Relaxed structures: CaCeCuO4

Biaxial strain was applied to CaCeCuO4 in the (001) plane. Positive strain is tensile. Indices refer to the conventional cell of the ordered crystal (Aem2). The atoms and the rest of the lattice relaxed, so that the only stress is the imposed one.

CaCeCuO4 (Aem2), unstable to distortion according to a learned potential, relaxed in LDA (GPAW):
{"group": "Aem2", "cell": {"a": 5.463, "b": 5.09, "c": 12.008}, "sites": [["Ca", "4c", 0.2696, 0.25, 0.112], ["Ce", "4c", 0.2249, 0.25, 0.3909], ["Cu", "4c", 0.2538, 0.25, 0.7407], ["O", "4a", 0, 0, 0.2381], ["O", "4b", 0.5, 0, 0.2743], ["O", "4c", 0.1613, 0.25, 0.935], ["O", "4c", 0.3237, 0.25, 0.559]]}

CaCeCuO4 (Aem2), -1% biaxial strain in the (001) plane, relaxed in LDA (GPAW):
{"group": "Aem2", "cell": {"a": 5.409, "b": 5.039, "c": 12.12}, "sites": [["Ca", "4c", 0.2672, 0.25, 0.1115], ["Ce", "4c", 0.2265, 0.25, 0.3914], ["Cu", "4c", 0.2545, 0.25, 0.7396], ["O", "4a", 0, 0, 0.2389], ["O", "4b", 0.5, 0, 0.2745], ["O", "4c", 0.1651, 0.25, 0.9349], ["O", "4c", 0.3208, 0.25, 0.5593]]}

CaCeCuO4 (Aem2), -0.5% biaxial strain in the (001) plane, relaxed in LDA (GPAW):
{"group": "Aem2", "cell": {"a": 5.436, "b": 5.064, "c": 12.064}, "sites": [["Ca", "4c", 0.2684, 0.25, 0.1118], ["Ce", "4c", 0.2257, 0.25, 0.3911], ["Cu", "4c", 0.2542, 0.25, 0.7402], ["O", "4a", 0, 0, 0.2385], ["O", "4b", 0.5, 0, 0.2743], ["O", "4c", 0.1632, 0.25, 0.935], ["O", "4c", 0.3223, 0.25, 0.5591]]}

CaCeCuO4 (Aem2), +0.5% biaxial strain in the (001) plane, relaxed in LDA (GPAW):
{"group": "Aem2", "cell": {"a": 5.491, "b": 5.115, "c": 11.953}, "sites": [["Ca", "4c", 0.2708, 0.25, 0.1122], ["Ce", "4c", 0.2241, 0.25, 0.3906], ["Cu", "4c", 0.2535, 0.25, 0.7412], ["O", "4a", 0, 0, 0.2377], ["O", "4b", 0.5, 0, 0.2743], ["O", "4c", 0.1595, 0.25, 0.935], ["O", "4c", 0.3249, 0.25, 0.5589]]}

CaCeCuO4 (Aem2), +1% biaxial strain in the (001) plane, relaxed in LDA (GPAW):
{"group": "Aem2", "cell": {"a": 5.518, "b": 5.141, "c": 11.897}, "sites": [["Ca", "4c", 0.2718, 0.25, 0.1124], ["Ce", "4c", 0.2232, 0.25, 0.3904], ["Cu", "4c", 0.2533, 0.25, 0.7416], ["O", "4a", 0, 0, 0.2374], ["O", "4b", 0.5, 0, 0.2743], ["O", "4c", 0.1579, 0.25, 0.935], ["O", "4c", 0.326, 0.25, 0.5588]]}

CaCeCuO4 (Aem2), +1% biaxial strain in the (001) plane, other dimensions held, relaxed in LDA (GPAW):
{"group": "Aem2", "cell": {"a": 5.518, "b": 5.141, "c": 12.009}, "sites": [["Ca", "4c", 0.2714, 0.25, 0.112], ["Ce", "4c", 0.2233, 0.25, 0.3905], ["Cu", "4c", 0.2535, 0.25, 0.7417], ["O", "4a", 0, 0, 0.2381], ["O", "4b", 0.5, 0, 0.2744], ["O", "4c", 0.1572, 0.25, 0.9353], ["O", "4c", 0.326, 0.25, 0.5579]]}
